Computed properties of HfNbMo4N6 (P312)

HfNbMo4N6 was derived from HfZrMo4N6 (P312; itself made from MoN by substitution) by replacing Zr by Nb.

How was it computed?
Our DFT code relaxed the cell in r2SCAN, with our DFT code's soft PAW datasets, plane waves to 500 eV, Gaussian smearing of 0.1 eV. A copy was also relaxed with PBEsol (our DFT code) and the machine-learned potential PET-OMat-S.

Computing times, on virtual CPUs of a shared Intel Xeon (Granite Rapids) server
Method | k-points | One run
r2SCAN (our DFT code) | 7×7×6 | 2.4 min on 1 CPU
r2SCAN (VASP) | 7×7×6 | not given
PBEsol (our DFT code) | 7×7×6 | 94 s on 1 CPU
PET-OMat-S | n/a | under 1 s on 1 CPU
One run is the wall time to compute the 12-atom cell from scratch, at fixed geometry with those k-points, plus any analysis of its bands, orbitals and charges, which differs between methods.

A machine-learned potential finds that this structure, once disturbed, distorts and gains at least 8 meV per atom. The density of states is a broadened average over interpolated bands, and can be 20% or more from the value at the Fermi level itself.

Where are the atoms?
The crystal is trigonal (P312). Its primitive cell in POSCAR format:
HfNbMo4N6
1.0
-2.5068 4.3419 0
-2.5068 -4.3419 0
0 0 5.7333
N Nb Mo Hf
6 1 4 1
Direct
0.3344 0.0014 0.2539
0.3344 0.333 0.7461
0.667 0.6656 0.2539
0.667 0.0014 0.7461
0.9986 0.333 0.2539
0.9986 0.6656 0.7461
0.6667 0.3333 0
0 0 0
0 0 0.5
0.3333 0.6667 0.5
0.6667 0.3333 0.5
0.3333 0.6667 0

What does the calculation predict?
Method | Formation energy (eV/atom) | Volume per atom (Å³) | Bulk modulus (GPa) | Density of states within 0.4 eV of E_F (states/eV per atom)
r2SCAN | −0.775 | 10.40 | n/a | 0.38
PBEsol | −0.854 | 10.20 | n/a | 0.39
PET-OMat-S | −0.716 | 10.52 | 313 | n/a

It has no band gap in r2SCAN.

What is known of its stability?
At 0 K, PET-OMat-S finds it unstable, with imaginary vibration in a supercell of 48 atoms (down to 144i cm⁻¹).